Relaxed structures: SiC

The amount of N in SiC was varied, by putting it in place of one C atom (site 2 of 3) in cells of 48 and 12 atoms. In each cell the atoms and the lattice relaxed.

N substituting for C (site 2 of 3) in SiC (P63mc), 4.17% N, spin-polarized, relaxed in PBEsol (GPAW):
{"group": "P3m1", "cell": {"a": 6.163, "c": 15.103}, "sites": [["C", "1a", 0, 0, 0.0414], ["C", "1b", "1/3", "2/3", 0.3757], ["C", "1b", "1/3", "2/3", 0.8741], ["C", "1c", "2/3", "1/3", 0.2078], ["C", "1c", "2/3", "1/3", 0.5417], ["C", "3d", 0.1654, 0.3309, 0.5424], ["C", "3d", 0.1668, 0.3337, 0.208], ["C", "3d", 0.332, 0.166, 0.8731], ["C", "3d", 0.3333, 0.1667, 0.3746], ["C", "3d", 0.5001, 0.0002, 0.0409], ["C", "3d", 0.5006, 0.0013, 0.7084], ["N", "1a", 0, 0, 0.708], ["Si", "1a", 0, 0, 0.1669], ["Si", "1a", 0, 0, 0.8336], ["Si", "1b", "1/3", "2/3", 0.5015], ["Si", "1b", "1/3", "2/3", 0.9997], ["Si", "1c", "2/3", "1/3", 0.3329], ["Si", "1c", "2/3", "1/3", 0.6663], ["Si", "3d", 0.0002, 0.5001, 0.833], ["Si", "3d", 0.1668, 0.3336, 0.3332], ["Si", "3d", 0.1701, 0.3403, 0.6658], ["Si", "3d", 0.3327, 0.1663, 0.9997], ["Si", "3d", 0.3337, 0.1668, 0.4997], ["Si", "3d", 0.5, 0.0001, 0.1665]]}

N substituting for C (site 2 of 3) in SiC (P63mc), 16.7% N, relaxed in PBEsol (GPAW):
12
Lattice="1.541 -2.6692 0 1.541 2.6692 0 0 0 14.9425" pbc="T T T"
C 1.541 0.89 0.581
Si 1.541 0.89 2.483
C 1.541 -0.89 3.101
Si 1.541 -0.89 4.986
C 0 0 5.624
Si 0 0 7.509
C 1.541 -0.89 8.145
Si 1.541 -0.89 9.977
N 1.541 0.89 10.579
Si 1.541 0.89 12.438
C 0 0 12.99
Si 0 0 14.922
